Relaxed structures: Ni2AgCu5

A uniaxial stress strained Ni2AgCu5 along [001]. Positive strain is tensile. Indices refer to the conventional cell of the ordered crystal (C2/m). On the hexagonal axes of the simpler crystal in which Cu and Ag aren't told apart, [001] is of the type <10-10>. The atoms and the rest of the lattice relaxed, so that the only stress is the imposed one.

Ni2AgCu5 (C2/m), +1% uniaxial strain along [001], spin-polarized, relaxed in r2SCAN:
{"group": "C2/m", "cell": {"a": 16.769, "b": 2.57, "c": 4.46, "beta": 94.8}, "sites": [["Ag", "2d", 0, 0.5, 0.5], ["Cu", "2a", 0, 0, 0], ["Cu", "4i", 0.1291, 0.5, 0.8841], ["Cu", "4i", 0.1329, 0, 0.3747], ["Ni", "4i", 0.2488, 0, 0.753]]}

Ni2AgCu5 (C2/m), +1% uniaxial strain along [001], spin-polarized, relaxed in PBEsol:
{"group": "C2/m", "cell": {"a": 16.685, "b": 2.554, "c": 4.446, "beta": 94.98}, "sites": [["Ag", "2d", 0, 0.5, 0.5], ["Cu", "2a", 0, 0, 0], ["Cu", "4i", 0.1291, 0.5, 0.8836], ["Cu", "4i", 0.1325, 0, 0.3748], ["Ni", "4i", 0.2489, 0, 0.7524]]}

Ni2AgCu5 (C2/m), +2% uniaxial strain along [001], spin-polarized, relaxed in r2SCAN:
{"group": "C2/m", "cell": {"a": 16.743, "b": 2.56, "c": 4.504, "beta": 95.29}, "sites": [["Ag", "2d", 0, 0.5, 0.5], ["Cu", "2a", 0, 0, 0], ["Cu", "4i", 0.1291, 0.5, 0.8845], ["Cu", "4i", 0.1328, 0, 0.3741], ["Ni", "4i", 0.2488, 0, 0.7531]]}

Ni2AgCu5 (C2/m), +2% uniaxial strain along [001], spin-polarized, relaxed in PBEsol:
{"group": "C2/m", "cell": {"a": 16.658, "b": 2.545, "c": 4.49, "beta": 95.45}, "sites": [["Ag", "2d", 0, 0.5, 0.5], ["Cu", "2a", 0, 0, 0], ["Cu", "4i", 0.1292, 0.5, 0.884], ["Cu", "4i", 0.1325, 0, 0.3743], ["Ni", "4i", 0.2489, 0, 0.7525]]}

Ni2AgCu5 (C2/m), +3% uniaxial strain along [001], spin-polarized, relaxed in r2SCAN:
{"group": "C2/m", "cell": {"a": 16.71, "b": 2.551, "c": 4.548, "beta": 95.73}, "sites": [["Ag", "2d", 0, 0.5, 0.5], ["Cu", "2a", 0, 0, 0], ["Cu", "4i", 0.1291, 0.5, 0.8849], ["Cu", "4i", 0.1328, 0, 0.3735], ["Ni", "4i", 0.2487, 0, 0.7533]]}

Ni2AgCu5 (C2/m), +3% uniaxial strain along [001], spin-polarized, relaxed in PBEsol:
{"group": "C2/m", "cell": {"a": 16.624, "b": 2.536, "c": 4.534, "beta": 95.89}, "sites": [["Ag", "2d", 0, 0.5, 0.5], ["Cu", "2a", 0, 0, 0], ["Cu", "4i", 0.1292, 0.5, 0.8844], ["Cu", "4i", 0.1325, 0, 0.3737], ["Ni", "4i", 0.2488, 0, 0.7525]]}

Ni2AgCu5 (C2/m), +3% uniaxial strain along [001], other dimensions held, spin-polarized, relaxed in r2SCAN:
{"group": "C2/m", "cell": {"a": 16.792, "b": 2.582, "c": 4.548, "beta": 94.39}, "sites": [["Ag", "2d", 0, 0.5, 0.5], ["Cu", "2a", 0, 0, 0], ["Cu", "4i", 0.1289, 0.5, 0.8869], ["Cu", "4i", 0.1334, 0, 0.3764], ["Ni", "4i", 0.2486, 0, 0.7541]]}

Ni2AgCu5 (C2/m), +3% uniaxial strain along [001], other dimensions held, spin-polarized, relaxed in PBEsol:
{"group": "C2/m", "cell": {"a": 16.705, "b": 2.567, "c": 4.533, "beta": 94.56}, "sites": [["Ag", "2d", 0, 0.5, 0.5], ["Cu", "2a", 0, 0, 0], ["Cu", "4i", 0.129, 0.5, 0.8863], ["Cu", "4i", 0.133, 0, 0.3765], ["Ni", "4i", 0.2487, 0, 0.7532]]}
